Relaxed structures: Co2C

The amount of N in strained Co2C was varied, by putting it in place of one C atom in cells of 24 and 12 atoms. In each cell the atoms and the lattice normal to the strained plane relaxed.

Co2C (Pnnm), under +3.6% of biaxial strain in the (001) plane, relaxed in PBE (VASP):
{"group": "Pnnm", "cell": {"a": 4.516, "b": 4.519, "c": 2.788}, "sites": [["C", "2a", 0, 0, 0], ["Co", "4g", 0.1579, 0.7648, 0.5]]}

N substituting for C in Co2C (Pnnm), under +3.6% of biaxial strain in the (001) plane, 12.5% N, spin-polarized, relaxed in PBE (VASP):
{"group": "C2/m", "cell": {"a": 9.032, "b": 11.158, "c": 6.389, "beta": 134.98}, "sites": [["C", "2b", 0, 0.5, 0], ["C", "4g", 0, 0.2501, 0], ["C", "4h", 0, 0.1249, 0.5], ["C", "4h", 0, 0.3751, 0.5], ["Co", "4i", 0.1976, 0, 0.7305], ["Co", "4i", 0.1982, 0.5, 0.7309], ["Co", "8j", 0.0317, 0.1238, 0.229], ["Co", "8j", 0.0337, 0.3747, 0.2308], ["Co", "8j", 0.1969, 0.2499, 0.7302], ["N", "2a", 0, 0, 0]]}

N substituting for C in Co2C (Pnnm), under +3.6% of biaxial strain in the (001) plane, 25% N, relaxed in PBE (VASP):
{"group": "C2/m", "cell": {"a": 9.032, "b": 5.58, "c": 6.389, "beta": 134.98}, "sites": [["C", "2b", 0, 0.5, 0], ["C", "4h", 0, 0.2498, 0.5], ["Co", "4i", 0.1981, 0, 0.7244], ["Co", "4i", 0.1984, 0.5, 0.7225], ["Co", "8j", 0.0246, 0.248, 0.2225], ["N", "2a", 0, 0, 0]]}
